Relaxed structures: RuPt6Ni

In RuPt6Ni, every Ru atom was replaced by Mn, Co or Os. Each began in the structure of RuPt6Ni, and the atoms and the lattice relaxed within its symmetry.

RuPt6Ni (P4/mmm), spin-polarized, relaxed in PBEsol (VASP):
{"group": "P4/mmm", "cell": {"a": 3.859, "c": 7.663}, "sites": [["Ni", "1a", 0, 0, 0], ["Pt", "1c", 0.5, 0.5, 0], ["Pt", "1d", 0.5, 0.5, 0.5], ["Pt", "4i", 0, 0.5, 0.2482], ["Ru", "1b", 0, 0, 0.5]]}

RuPt6Ni (P4/mmm), spin-polarized, relaxed in LDA (our DFT code):
{"group": "P4/mmm", "cell": {"a": 3.835, "c": 7.615}, "sites": [["Ni", "1a", 0, 0, 0], ["Pt", "1c", 0.5, 0.5, 0], ["Pt", "1d", 0.5, 0.5, 0.5], ["Pt", "4i", 0, 0.5, 0.2478], ["Ru", "1b", 0, 0, 0.5]]}

MnPt6Ni (P4/mmm), spin-polarized, relaxed in LDA (our DFT code):
{"group": "P4/mmm", "cell": {"a": 3.816, "c": 7.635}, "sites": [["Mn", "1b", 0, 0, 0.5], ["Ni", "1a", 0, 0, 0], ["Pt", "1c", 0.5, 0.5, 0], ["Pt", "1d", 0.5, 0.5, 0.5], ["Pt", "4i", 0, 0.5, 0.2489]]}

MnPt6Ni (P4/mmm), spin-polarized, relaxed in r2SCAN (our DFT code) (doubtful):
{"group": "P4/mmm", "cell": {"a": 3.882, "c": 7.781}, "sites": [["Mn", "1b", 0, 0, 0.5], ["Ni", "1a", 0, 0, 0], ["Pt", "1c", 0.5, 0.5, 0], ["Pt", "1d", 0.5, 0.5, 0.5], ["Pt", "4i", 0, 0.5, 0.2475]]}

CoPt6Ni (P4/mmm), spin-polarized, relaxed in LDA (our DFT code):
{"group": "P4/mmm", "cell": {"a": 3.798, "c": 7.602}, "sites": [["Co", "1b", 0, 0, 0.5], ["Ni", "1a", 0, 0, 0], ["Pt", "1c", 0.5, 0.5, 0], ["Pt", "1d", 0.5, 0.5, 0.5], ["Pt", "4i", 0, 0.5, 0.251]]}

CoPt6Ni (P4/mmm), spin-polarized, relaxed in r2SCAN (our DFT code):
{"group": "P4/mmm", "cell": {"a": 3.858, "c": 7.723}, "sites": [["Co", "1b", 0, 0, 0.5], ["Ni", "1a", 0, 0, 0], ["Pt", "1c", 0.5, 0.5, 0], ["Pt", "1d", 0.5, 0.5, 0.5], ["Pt", "4i", 0, 0.5, 0.2501]]}

OsPt6Ni (P4/mmm), spin-polarized, relaxed in LDA (our DFT code):
{"group": "P4/mmm", "cell": {"a": 3.843, "c": 7.622}, "sites": [["Ni", "1a", 0, 0, 0], ["Os", "1b", 0, 0, 0.5], ["Pt", "1c", 0.5, 0.5, 0], ["Pt", "1d", 0.5, 0.5, 0.5], ["Pt", "4i", 0, 0.5, 0.2482]]}
